Relaxed structures: Ti3CrRu4

Films of Ti3CrRu4 with (110) faces were cut to different thicknesses. Each has the bulk's composition, and bare surfaces. The in-plane lattice was held at the bulk's, and all atoms relaxed.

The (110) surface of Ti3CrRu4 (P4/mmm), 4.3 Å film, spin-polarized, relaxed in r2SCAN (doubtful):
16
Lattice="12.1409 0 0 0 4.3229 0 0 0 15.1427" pbc="T T F"
Cr 6.07 2.161 6.433
Ti 0 2.161 6.511
Ti 3.046 2.161 6.51
Ti 9.095 2.161 6.51
Ru 1.53 0 6.623
Ru 10.611 0 6.623
Ru 4.554 0 6.663
Ru 7.587 0 6.663
Ru 1.53 2.161 8.52
Ru 4.554 2.161 8.479
Ru 7.587 2.161 8.479
Ru 10.611 2.161 8.52
Ti 0 0 8.631
Ti 3.046 0 8.633
Ti 9.095 0 8.633
Cr 6.07 0 8.709

The (110) surface of Ti3CrRu4 (P4/mmm), 4.3 Å film, spin-polarized, relaxed in PBEsol:
16
Lattice="12.0314 0 0 0 4.2853 0 0 0 15.1427" pbc="T T F"
Ti 0 2.143 6.521
Ti 3.039 2.143 6.513
Cr 6.016 2.143 6.543
Ti 8.993 2.143 6.513
Ru 1.538 0 6.628
Ru 10.493 0 6.628
Ru 4.593 0 6.652
Ru 7.438 0 6.652
Ru 1.538 2.143 8.514
Ru 4.593 2.143 8.491
Ru 7.438 2.143 8.491
Ru 10.493 2.143 8.514
Ti 0 0 8.622
Ti 3.039 0 8.629
Cr 6.016 0 8.6
Ti 8.993 0 8.629

The (110) surface of Ti3CrRu4 (P4/mmm), 6.4 Å film, spin-polarized, relaxed in r2SCAN:
24
Lattice="12.1409 0 0 0 4.3229 0 0 0 17.2854" pbc="T T F"
Ti 0 2.161 6.477
Ti 3.075 2.161 6.491
Cr 6.07 2.161 6.451
Ti 9.066 2.161 6.491
Ru 1.533 0 6.588
Ru 4.569 0 6.614
Ru 7.572 0 6.614
Ru 10.608 0 6.588
Ti 0 0 8.643
Ti 3.057 0 8.643
Cr 6.07 0 8.643
Ti 9.084 0 8.643
Ru 1.527 2.161 8.643
Ru 4.559 2.161 8.643
Ru 7.582 2.161 8.643
Ru 10.614 2.161 8.643
Ru 1.533 0 10.697
Ru 4.569 0 10.671
Ru 7.572 0 10.671
Ru 10.608 0 10.697
Ti 0 2.161 10.809
Ti 3.075 2.161 10.795
Cr 6.07 2.161 10.834
Ti 9.066 2.161 10.795

The (110) surface of Ti3CrRu4 (P4/mmm), 6.4 Å film, spin-polarized, relaxed in PBEsol:
24
Lattice="12.0314 0 0 0 4.2853 0 0 0 17.2854" pbc="T T F"
Ti 0 2.143 6.47
Ti 3.049 2.143 6.455
Ti 8.982 2.143 6.455
Ru 1.529 0 6.596
Ru 10.503 0 6.596
Cr 6.016 2.143 6.595
Ru 4.58 0 6.669
Ru 7.452 0 6.669
Ti 0 0 8.643
Ti 3.003 0 8.643
Cr 6.016 0 8.643
Ti 9.028 0 8.643
Ru 1.525 2.143 8.643
Ru 4.53 2.143 8.643
Ru 7.502 2.143 8.643
Ru 10.506 2.143 8.643
Ru 4.58 0 10.617
Ru 7.452 0 10.617
Ru 1.529 0 10.69
Ru 10.503 0 10.69
Cr 6.016 2.143 10.691
Ti 0 2.143 10.816
Ti 3.049 2.143 10.831
Ti 8.982 2.143 10.831

The (110) surface of Ti3CrRu4 (P4/mmm), 8.6 Å film, spin-polarized, relaxed in r2SCAN:
32
Lattice="12.1409 0 0 0 4.3229 0 0 0 19.4281" pbc="T T F"
Ti 0 2.161 6.447
Ti 3.057 2.161 6.464
Cr 6.07 2.161 6.471
Ti 9.084 2.161 6.464
Ru 1.534 0 6.586
Ru 4.571 0 6.642
Ru 7.57 0 6.642
Ru 10.607 0 6.586
Ti 0 0 8.597
Ti 3.062 0 8.606
Ti 9.079 0 8.606
Ru 1.526 2.161 8.625
Ru 10.615 2.161 8.625
Cr 6.07 0 8.658
Ru 4.567 2.161 8.653
Ru 7.574 2.161 8.653
Ru 1.526 0 10.803
Ru 4.567 0 10.775
Ru 7.574 0 10.775
Ru 10.615 0 10.803
Ti 0 2.161 10.831
Ti 3.062 2.161 10.822
Cr 6.07 2.161 10.77
Ti 9.079 2.161 10.822
Ru 1.534 2.161 12.842
Ru 4.571 2.161 12.787
Ru 7.57 2.161 12.787
Ru 10.607 2.161 12.842
Ti 0 0 12.981
Ti 3.057 0 12.964
Cr 6.07 0 12.958
Ti 9.084 0 12.964

The (110) surface of Ti3CrRu4 (P4/mmm), 8.6 Å film, spin-polarized, relaxed in PBEsol:
32
Lattice="12.0314 0 0 0 4.2853 0 0 0 19.4281" pbc="T T F"
Ti 0 2.143 6.443
Ti 3.059 2.143 6.435
Ti 8.972 2.143 6.435
Ru 1.535 0 6.599
Ru 10.496 0 6.599
Cr 6.016 2.143 6.593
Ru 4.598 0 6.706
Ru 7.434 0 6.706
Ti 0 0 8.598
Ti 3.012 0 8.606
Ti 9.019 0 8.606
Ru 1.519 2.143 8.624
Ru 10.512 2.143 8.624
Cr 6.016 0 8.715
Ru 4.543 2.143 8.652
Ru 7.489 2.143 8.652
Cr 6.016 2.143 10.713
Ru 1.519 0 10.804
Ru 4.543 0 10.776
Ru 7.489 0 10.776
Ru 10.512 0 10.804
Ti 0 2.143 10.83
Ti 3.012 2.143 10.822
Ti 9.019 2.143 10.822
Ru 4.598 2.143 12.722
Ru 7.434 2.143 12.722
Cr 6.016 0 12.835
Ru 1.535 2.143 12.829
Ru 10.496 2.143 12.829
Ti 0 0 12.985
Ti 3.059 0 12.993
Ti 8.972 0 12.993

The (110) surface of Ti3CrRu4 (P4/mmm), 10.7 Å film, spin-polarized, relaxed in r2SCAN:
40
Lattice="12.1409 0 0 0 4.3229 0 0 0 21.5708" pbc="T T F"
Ti 0 2.161 6.41
Ti 3.056 2.161 6.448
Ti 9.085 2.161 6.448
Cr 6.07 2.161 6.451
Ru 1.542 0 6.588
Ru 4.575 0 6.648
Ru 7.566 0 6.648
Ru 10.599 0 6.588
Ti 0 0 8.586
Ti 3.062 0 8.597
Ti 9.079 0 8.597
Ru 1.526 2.161 8.618
Ru 10.615 2.161 8.618
Cr 6.07 0 8.661
Ru 4.57 2.161 8.664
Ru 7.57 2.161 8.664
Ru 1.526 0 10.785
Ru 4.569 0 10.785
Ru 7.572 0 10.785
Ru 10.615 0 10.785
Ti 0 2.161 10.785
Ti 3.065 2.161 10.785
Cr 6.07 2.161 10.785
Ti 9.076 2.161 10.785
Cr 6.07 0 12.91
Ru 4.57 2.161 12.907
Ru 7.57 2.161 12.907
Ti 0 0 12.985
Ti 3.062 0 12.974
Ti 9.079 0 12.974
Ru 1.526 2.161 12.953
Ru 10.615 2.161 12.953
Ru 4.575 0 14.923
Ru 7.566 0 14.923
Ru 1.542 0 14.983
Ru 10.599 0 14.983
Ti 3.056 2.161 15.123
Cr 6.07 2.161 15.119
Ti 9.085 2.161 15.123
Ti 0 2.161 15.16

The (110) surface of Ti3CrRu4 (P4/mmm), 10.7 Å film, spin-polarized, relaxed in PBEsol (doubtful):
40
Lattice="12.0314 0 0 0 4.2853 0 0 0 21.5708" pbc="T T F"
Ti 0 2.143 6.414
Ti 3.077 2.143 6.439
Ti 8.955 2.143 6.439
Ru 1.545 0 6.601
Ru 10.486 0 6.601
Cr 6.016 2.143 6.564
Ru 4.618 0 6.75
Ru 7.414 0 6.75
Ti 0 0 8.578
Ti 3.016 0 8.604
Ti 9.016 0 8.604
Ru 1.52 2.143 8.62
Ru 10.511 2.143 8.62
Ru 4.554 2.143 8.692
Ru 7.477 2.143 8.692
Cr 6.016 0 8.8
Ru 1.505 0 10.785
Ru 4.507 0 10.785
Ru 7.524 0 10.785
Ru 10.527 0 10.785
Ti 0 2.143 10.785
Ti 3.012 2.143 10.785
Cr 6.016 2.143 10.785
Ti 9.019 2.143 10.785
Cr 6.016 0 12.771
Ru 4.554 2.143 12.879
Ru 7.477 2.143 12.879
Ti 0 0 12.992
Ti 3.016 0 12.967
Ti 9.016 0 12.967
Ru 1.52 2.143 12.951
Ru 10.511 2.143 12.951
Ru 4.618 0 14.821
Ru 7.414 0 14.821
Ru 1.545 0 14.97
Ru 10.486 0 14.97
Cr 6.016 2.143 15.007
Ti 3.077 2.143 15.131
Ti 8.955 2.143 15.131
Ti 0 2.143 15.156
